Relaxed structures: UNi2Ge2

In UNi2Ge2, one U atom in 6 was replaced by Y, Nb or La. All runs used one cell of 30 atoms, in which the atoms and the lattice relaxed.

Y substituting for U in UNi2Ge2 (I4/mmm), 1 in 6, spin-polarized, relaxed in PBEsol:
{"group": "Cmmm", "cell": {"a": 5.682, "b": 17.018, "c": 9.576}, "sites": [["Ge", "4k", 0, 0, 0.3716], ["Ge", "4l", 0, 0.5, 0.128], ["Ge", "8n", 0, 0.1658, 0.1275], ["Ge", "8n", 0, 0.3316, 0.3736], ["Ni", "8m", 0.25, 0.25, 0.2477], ["Ni", "16r", 0.2455, 0.4153, 0.2519], ["U", "2c", 0, 0.5, 0.5], ["U", "4i", 0, 0.333, 0], ["U", "4j", 0, 0.166, 0.5], ["Y", "2a", 0, 0, 0]]}

Nb substituting for U in UNi2Ge2 (I4/mmm), 1 in 6, spin-polarized, relaxed in PBEsol:
{"group": "Cmmm", "cell": {"a": 5.59, "b": 16.693, "c": 9.731}, "sites": [["Ge", "4k", 0, 0, 0.3754], ["Ge", "4l", 0, 0.5, 0.1223], ["Ge", "8n", 0, 0.1635, 0.1242], ["Ge", "8n", 0, 0.3335, 0.3736], ["Nb", "2a", 0, 0, 0], ["Ni", "8m", 0.25, 0.25, 0.2466], ["Ni", "16r", 0.2484, 0.4178, 0.2481], ["U", "2c", 0, 0.5, 0.5], ["U", "4i", 0, 0.3314, 0], ["U", "4j", 0, 0.1669, 0.5]]}

La substituting for U in UNi2Ge2 (I4/mmm), 1 in 6, spin-polarized, relaxed in PBEsol:
{"group": "Cmmm", "cell": {"a": 5.723, "b": 17.175, "c": 9.54}, "sites": [["Ge", "4k", 0, 0, 0.3704], ["Ge", "4l", 0, 0.5, 0.1318], ["Ge", "8n", 0, 0.1668, 0.1288], ["Ge", "8n", 0, 0.3301, 0.3739], ["La", "2a", 0, 0, 0], ["Ni", "8m", 0.25, 0.25, 0.2476], ["Ni", "16r", 0.2443, 0.4139, 0.2552], ["U", "2c", 0, 0.5, 0.5], ["U", "4i", 0, 0.3334, 0], ["U", "4j", 0, 0.1655, 0.5]]}
